Relaxed structures: Y2AuCuSi2

One point defect at a time was put into Y2AuCuSi2: Si vacancy (next to 3 Au); Cu vacancy; Au vacancy. The perfect cell has 24 atoms. Its lattice was held, and the atoms relaxed.

Y2AuCuSi2 (P-6m2), relaxed in PBEsol:
{"group": "P-6m2", "cell": {"a": 4.174, "c": 7.608}, "sites": [["Au", "1f", "2/3", "1/3", 0.5], ["Cu", "1c", "1/3", "2/3", 0], ["Si", "1d", "1/3", "2/3", 0.5], ["Si", "1e", "2/3", "1/3", 0], ["Y", "2g", 0, 0, 0.2422]]}

Y2AuCuSi2 (P-6m2), relaxed in r2SCAN+SOC:
{"group": "P-6m2", "cell": {"a": 4.168, "c": 7.856}, "sites": [["Au", "1f", "2/3", "1/3", 0.5], ["Cu", "1c", "1/3", "2/3", 0], ["Si", "1d", "1/3", "2/3", 0.5], ["Si", "1e", "2/3", "1/3", 0], ["Y", "2g", 0, 0, 0.2428]]}

A neutral Si vacancy (next to 3 Au) in Y2AuCuSi2 (P-6m2), 24-atom cell, relaxed in r2SCAN:
{"group": "P-6m2", "cell": {"a": 8.369, "c": 7.809}, "sites": [["Au", "1f", "2/3", "1/3", 0.5], ["Au", "3k", 0.1629, 0.3258, 0.5], ["Cu", "1a", 0, 0, 0], ["Cu", "3j", 0.5001, 0.0003, 0], ["Si", "1e", "2/3", "1/3", 0], ["Si", "3j", 0.165, 0.33, 0], ["Si", "3k", 0.5008, 0.0016, 0.5], ["Y", "2h", "1/3", "2/3", 0.2396], ["Y", "6n", 0.3351, 0.1676, 0.248]]}

A neutral Si vacancy (next to 3 Au) in Y2AuCuSi2 (P-6m2), 24-atom cell, relaxed in PBEsol:
{"group": "P-6m2", "cell": {"a": 8.347, "c": 7.608}, "sites": [["Au", "1f", "2/3", "1/3", 0.5], ["Au", "3k", 0.1618, 0.3236, 0.5], ["Cu", "1a", 0, 0, 0], ["Cu", "3j", 0.5, 0, 0], ["Si", "1e", "2/3", "1/3", 0], ["Si", "3j", 0.1651, 0.3301, 0], ["Si", "3k", 0.5004, 0.0009, 0.5], ["Y", "2h", "1/3", "2/3", 0.2409], ["Y", "6n", 0.3349, 0.1675, 0.2473]]}

A neutral Si vacancy (next to 3 Au) in Y2AuCuSi2 (P-6m2), 24-atom cell, relaxed in r2SCAN+SOC:
{"group": "P-6m2", "cell": {"a": 8.336, "c": 7.856}, "sites": [["Au", "1f", "2/3", "1/3", 0.5], ["Au", "3k", 0.1641, 0.3282, 0.5], ["Cu", "1a", 0, 0, 0], ["Cu", "3j", 0.5003, 0.0007, 0], ["Si", "1e", "2/3", "1/3", 0], ["Si", "3j", 0.165, 0.3301, 0], ["Si", "3k", 0.501, 0.0021, 0.5], ["Y", "2h", "1/3", "2/3", 0.2386], ["Y", "6n", 0.3347, 0.1674, 0.2483]]}

A neutral Cu vacancy in Y2AuCuSi2 (P-6m2), 24-atom cell, relaxed in r2SCAN:
{"group": "P-6m2", "cell": {"a": 8.369, "c": 7.809}, "sites": [["Au", "1f", "2/3", "1/3", 0.5], ["Au", "3k", 0.1666, 0.3332, 0.5], ["Cu", "3j", 0.0003, 0.5002, 0], ["Si", "1b", 0, 0, 0.5], ["Si", "1e", "2/3", "1/3", 0], ["Si", "3j", 0.1685, 0.337, 0], ["Si", "3k", 0.5009, 0.0018, 0.5], ["Y", "2h", "1/3", "2/3", 0.2421], ["Y", "6n", 0.3284, 0.1642, 0.238]]}

A neutral Cu vacancy in Y2AuCuSi2 (P-6m2), 24-atom cell, relaxed in PBEsol:
{"group": "P-6m2", "cell": {"a": 8.347, "c": 7.608}, "sites": [["Au", "1f", "2/3", "1/3", 0.5], ["Au", "3k", 0.1666, 0.3332, 0.5], ["Cu", "3j", 0.0005, 0.5003, 0], ["Si", "1b", 0, 0, 0.5], ["Si", "1e", "2/3", "1/3", 0], ["Si", "3j", 0.168, 0.336, 0], ["Si", "3k", 0.5009, 0.0018, 0.5], ["Y", "2h", "1/3", "2/3", 0.2428], ["Y", "6n", 0.3287, 0.1643, 0.2386]]}

A neutral Cu vacancy in Y2AuCuSi2 (P-6m2), 24-atom cell, relaxed in r2SCAN+SOC:
{"group": "P-6m2", "cell": {"a": 8.336, "c": 7.856}, "sites": [["Au", "1f", "2/3", "1/3", 0.5], ["Au", "3k", 0.1666, 0.3331, 0.5], ["Cu", "3j", 0.0004, 0.5002, 0], ["Si", "1b", 0, 0, 0.5], ["Si", "1e", "2/3", "1/3", 0], ["Si", "3j", 0.1685, 0.337, 0], ["Si", "3k", 0.5009, 0.0018, 0.5], ["Y", "2h", "1/3", "2/3", 0.2426], ["Y", "6n", 0.3287, 0.1644, 0.2383]]}

A neutral Au vacancy in Y2AuCuSi2 (P-6m2), 24-atom cell, relaxed in r2SCAN:
{"group": "P-6m2", "cell": {"a": 8.369, "c": 7.809}, "sites": [["Au", "3k", 0.5019, 0.0038, 0.5], ["Cu", "1c", "1/3", "2/3", 0], ["Cu", "3j", 0.3337, 0.1668, 0], ["Si", "1a", 0, 0, 0], ["Si", "1d", "1/3", "2/3", 0.5], ["Si", "3j", 0.0018, 0.5009, 0], ["Si", "3k", 0.3169, 0.1584, 0.5], ["Y", "2i", "2/3", "1/3", 0.2472], ["Y", "6n", 0.1636, 0.3272, 0.2474]]}

A neutral Au vacancy in Y2AuCuSi2 (P-6m2), 24-atom cell, relaxed in PBEsol:
{"group": "P-6m2", "cell": {"a": 8.347, "c": 7.608}, "sites": [["Au", "3k", 0.5023, 0.0047, 0.5], ["Cu", "1c", "1/3", "2/3", 0], ["Cu", "3j", 0.3337, 0.1669, 0], ["Si", "1a", 0, 0, 0], ["Si", "1d", "1/3", "2/3", 0.5], ["Si", "3j", 0.0021, 0.5011, 0], ["Si", "3k", 0.3141, 0.157, 0.5], ["Y", "2i", "2/3", "1/3", 0.2468], ["Y", "6n", 0.1638, 0.3276, 0.2471]]}

A neutral Au vacancy in Y2AuCuSi2 (P-6m2), 24-atom cell, relaxed in r2SCAN+SOC:
{"group": "P-6m2", "cell": {"a": 8.336, "c": 7.856}, "sites": [["Au", "3k", 0.5015, 0.003, 0.5], ["Cu", "1c", "1/3", "2/3", 0], ["Cu", "3j", 0.3335, 0.1668, 0], ["Si", "1a", 0, 0, 0], ["Si", "1d", "1/3", "2/3", 0.5], ["Si", "3j", 0.0017, 0.5008, 0], ["Si", "3k", 0.3188, 0.1594, 0.5], ["Y", "2i", "2/3", "1/3", 0.2467], ["Y", "6n", 0.1639, 0.3278, 0.2468]]}
